Relaxed structures: BaPd2

One point defect at a time was put into BaPd2: Pd vacancy; Ba vacancy; O interstitial. The perfect cell has 24 atoms. Its lattice was held, and the atoms relaxed.

A neutral Pd vacancy in BaPd2 (Fd-3m), 24-atom cell, relaxed in r2SCAN (VASP):
{"group": "R-3m", "cell": {"a": 11.338, "c": 13.887}, "sites": [["Ba", "6c", 0, 0, 0.1237], ["Ba", "18h", 0.004, 0.502, 0.1246], ["Pd", "9d", 0, 0.5, 0.5], ["Pd", "18f", 0, 0.2514, 0], ["Pd", "18h", 0.0825, 0.1651, 0.6706]]}

A neutral Pd vacancy in BaPd2 (Fd-3m), 24-atom cell, relaxed in PBEsol (VASP):
{"group": "R-3m", "cell": {"a": 11.171, "c": 13.682}, "sites": [["Ba", "6c", 0, 0, 0.1238], ["Ba", "18h", 0.004, 0.502, 0.1246], ["Pd", "9d", 0, 0.5, 0.5], ["Pd", "18f", 0, 0.2513, 0], ["Pd", "18h", 0.0825, 0.1651, 0.67]]}

A neutral Ba vacancy in BaPd2 (Fd-3m), 24-atom cell, relaxed in r2SCAN (VASP):
{"group": "P-43m", "cell": {"a": 8.017}, "sites": [["Ba", "3c", 0, 0.5, 0.5], ["Ba", "4e", 0.2163, 0.2163, 0.7837], ["Pd", "4e", 0.3774, 0.3774, 0.3774], ["Pd", "12i", 0.1295, 0.1295, 0.3803]]}

A neutral Ba vacancy in BaPd2 (Fd-3m), 24-atom cell, relaxed in PBEsol (VASP):
{"group": "P-43m", "cell": {"a": 7.899}, "sites": [["Ba", "3c", 0, 0.5, 0.5], ["Ba", "4e", 0.2194, 0.2194, 0.7806], ["Pd", "4e", 0.3771, 0.3771, 0.3771], ["Pd", "12i", 0.1288, 0.1288, 0.3793]]}

A neutral O interstitial in BaPd2 (Fd-3m), 24-atom cell, relaxed in r2SCAN (VASP):
{"group": "Cmm2", "cell": {"a": 11.338, "b": 11.338, "c": 8.017}, "sites": [["Ba", "2a", 0, 0, 0.0447], ["Ba", "2b", 0, 0.5, 0.9858], ["Ba", "4c", 0.25, 0.25, 0.4989], ["Ba", "4d", 0.2391, 0.5, 0.2467], ["Ba", "4e", 0, 0.2335, 0.7562], ["O", "2a", 0, 0, 0.7564], ["Pd", "4d", 0.118, 0.5, 0.6188], ["Pd", "4d", 0.1504, 0, 0.6129], ["Pd", "4e", 0, 0.1267, 0.3806], ["Pd", "4e", 0, 0.3738, 0.3732], ["Pd", "8f", 0.1254, 0.2493, 0.1267], ["Pd", "8f", 0.2422, 0.3743, 0.8757]]}

A neutral O interstitial in BaPd2 (Fd-3m), 24-atom cell, relaxed in PBEsol (VASP):
{"group": "Cmm2", "cell": {"a": 11.171, "b": 11.171, "c": 7.899}, "sites": [["Ba", "2a", 0, 0, 0.0447], ["Ba", "2b", 0, 0.5, 0.9889], ["Ba", "4c", 0.25, 0.25, 0.4988], ["Ba", "4d", 0.2399, 0.5, 0.2464], ["Ba", "4e", 0, 0.2364, 0.7558], ["O", "2a", 0, 0, 0.7546], ["Pd", "4d", 0.1183, 0.5, 0.6199], ["Pd", "4d", 0.1495, 0, 0.6117], ["Pd", "4e", 0, 0.1266, 0.3807], ["Pd", "4e", 0, 0.374, 0.3736], ["Pd", "8f", 0.1254, 0.2493, 0.1265], ["Pd", "8f", 0.2432, 0.3746, 0.8757]]}
